Trigonal HgZn5Se3Te3 from first principles

This crystal was modelled from CdZn5Se3Te3 (P3m1; itself made from ZnTe by substitution) by replacing Cd by Hg.

Structure relaxed by PBEsol in our DFT code. Also run on that structure: the hybrid HSEsol (our DFT code). Relaxed separately: PBE+U (VASP; U = 7.5 eV on Zn d).

Computing times, on virtual CPUs of a shared Intel Xeon (Granite Rapids) server
Method | k-points | One run
PBEsol (our DFT code) | 7×7×1 | 90 s on 1 CPU
PBE+U (VASP) | 7×7×1 | not given
r2SCAN+rVV10 (our DFT code) | 7×7×1 | 47 s on 1 CPU
HSEsol (our DFT code) | 4×4×1 | 2.5 min on 4 CPUs
One run is the wall time to compute the 12-atom cell from scratch, at fixed geometry with those k-points, plus any analysis of its bands, orbitals and charges, which differs between methods.

Spin-orbit coupling is left out of the properties listed below, though the crystal holds Hg and Te.

data_HgZn5Se3Te3
_symmetry_space_group_name_H-M 'P3m1'
_symmetry_Int_Tables_number 156
_cell_length_a 4.173
_cell_length_b 4.173
_cell_length_c 20.753
_cell_angle_alpha 90
_cell_angle_beta 90
_cell_angle_gamma 120
loop_
_atom_site_label
_atom_site_fract_x
_atom_site_fract_y
_atom_site_fract_z
Zn1 0.3333 0.6667 0.0161
Zn2 0 0 0.1687
Zn3 0.3333 0.6667 0.3418
Zn4 0 0 0.4942
Zn5 0.3333 0.6667 0.6467
Se1 0.3333 0.6667 0.1336
Se2 0.3333 0.6667 0.4594
Se3 0 0 0.6126
Hg1 0 0 0.8378
Te1 0 0 0.2954
Te2 0.3333 0.6667 0.7737
Te3 0 0 0.97

Property | Method and value
Band gap (eV) | PBEsol gives 0.00, HSEsol gives 0.38
Formation energy (eV/atom) | PBEsol gives −0.435
Volume per atom (Å³) | PBEsol gives 26.08, PBE+U gives 27.08
Bulk modulus (GPa) | PBEsol gives 53

It has no band gap in PBEsol. r2SCAN+rVV10 in our DFT code disagrees on the formation energy, giving −0.555 eV/atom.

At 0 K, PBEsol finds no imaginary vibration at the zone centre, though the machine-learned potential PET-OMAD-S+D3(BJ) finds a vibration that is very soft or unstable.